Crystal record: BeSnGe2As4 (I-42m)

BeSnGe2As4 was derived from BeZnGe2As4 (I-42m) by replacing Zn by Sn.

We optimised the atoms and lattice with plane-wave r2SCAN in VASP, keeping the symmetry. For comparison we relaxed it with the machine-learned potential PET-MAD-S 1.6 and optPBE-vdW (VASP).

Computing times, on virtual CPUs of a shared AMD EPYC server
Method | k-points | One run
r2SCAN (VASP) | 9×9×9 | not given
r2SCAN (GPAW) | 9×9×9 | 6.3 min on 8 CPUs
optPBE-vdW (VASP) | 9×9×9 | not given
HSE06 (VASP) | 5×5×5 | not given
PET-MAD-S 1.6 | n/a | under 1 s on 1 CPU
One run is the wall time to compute the 8-atom cell from scratch, at fixed geometry with those k-points, plus any analysis of its bands, orbitals and charges, which differs between methods.

A machine-learned potential finds that this structure, once disturbed, distorts and gains at least 26 meV per atom. optPBE-vdW is a nonlocal van der Waals functional whose exchange was fitted to molecular dimers. The density of states is a broadened average over interpolated bands, and can be 20% or more from the value at the Fermi level itself.

Tetragonal, I-42m (No. 121), with a = 5.979 Å, c = 10.436 Å
Be 2a (0, 0, 0)
Sn 2b (0, 0, 1/2)
Ge 4d (0, 1/2, 1/4)
As 8i (0.279, 0.279, 0.3747)

Formation energy (eV/atom): r2SCAN gives 0.015, PET-MAD-S 1.6 gives 0.034, optPBE-vdW gives 0.025
Volume per atom (Å³): r2SCAN gives 23.32, PET-MAD-S 1.6 gives 23.94, optPBE-vdW gives 24.88
Density of states at E_F (states/eV per atom): r2SCAN gives 0.41, optPBE-vdW gives 0.54

It has no band gap in r2SCAN.

At 0 K, PET-MAD-S 1.6 finds it unstable against strain.